Li2MgGeSe4 (I-4)

This crystal was built from Li2MgGeS4 (I-4; itself a constructed crystal) by replacing S by Se.

Method
We optimised the atoms and lattice with plane-wave r2SCAN in our DFT code, keeping the symmetry. For comparison we relaxed it with the hybrid HSE06 (VASP) and PBEsol (our DFT code).

Computing times, on virtual CPUs of a shared AMD EPYC server
Method | k-points | One run
r2SCAN (our DFT code) | 6×6×6 | 81 s on 1 CPU
PBEsol (our DFT code) | 6×6×6 | 43 s on 1 CPU
r2SCAN+SOC (our DFT code) | 6×6×6 | 93 s on 2 CPUs
B3PW91 (VASP) | 3×3×3 | not given
HSE06 (VASP) | 3×3×3 | not given
One run is the wall time to compute the 8-atom cell from scratch, at fixed geometry with those k-points, plus any analysis of its bands, orbitals and charges, which differs between methods. Semilocal runs correct the energies, forces and stresses of B3PW91 (VASP) and HSE06 (VASP) for a coarse k-mesh, and a single run's time leaves them out.

The HSE06 k-mesh is coarse, which can put its gap about 0.05 eV off.

Properties
Property | Method and value
Band gap (eV) | r2SCAN gives 2.46, HSE06 gives 3.09, PBEsol gives 1.99
Formation energy (eV/atom) | r2SCAN gives −1.058, HSE06 gives −1.038, PBEsol gives −0.884
Volume per atom (Å³) | r2SCAN gives 24.42, HSE06 gives 24.37, PBEsol gives 24.06
Mean static permittivity | r2SCAN gives 7.3, PBEsol gives 7.9
Bulk modulus (GPa) | PBEsol gives 34
Harmonic-mean electron mass (m_e) | r2SCAN gives 0.691, PBEsol gives 0.623

In r2SCAN the gap is indirect; the valence edge is mainly Se p; the conduction edge is mainly Se p and Ge s. The cohesive energies that follow leave out zero-point motion and spin-orbit coupling. Auxiliary-field quantum Monte Carlo (AFQMC, in our DFT code with VASP) gives a cohesive energy of 3.50 ± 0.05 eV/atom at the r2SCAN geometry, while PBEsol gives 3.54, r2SCAN gives 3.42, Hartree-Fock gives 2.25 and the RPA on Hartree-Fock's orbitals gives 3.19.

Experiment
A sample of this composition has been made, with a cell that fits Pmn21 (Gao et al., 2021).

Stability
At 0 K, r2SCAN finds no imaginary vibration at the zone centre.

Structure
The crystal is tetragonal (I-4). Its primitive cell in extended XYZ format, in Å:
8
Lattice="-2.9689 2.9689 5.5414 2.9689 -2.9689 5.5414 2.9689 2.9689 -5.5414" pbc="T T T"
Li 0 0 0
Li 2.969 0 2.771
Mg 0 0 5.541
Se -1.396 1.612 4.116
Se 1.612 1.396 6.967
Se 4.365 1.357 -1.426
Se 1.357 1.573 1.426
Ge 0 2.969 2.771

Li has 4 Se at 2.52 to 2.62 Å; Mg has 4 Se at 2.57 Å; Ge has 4 Se at 2.37 Å.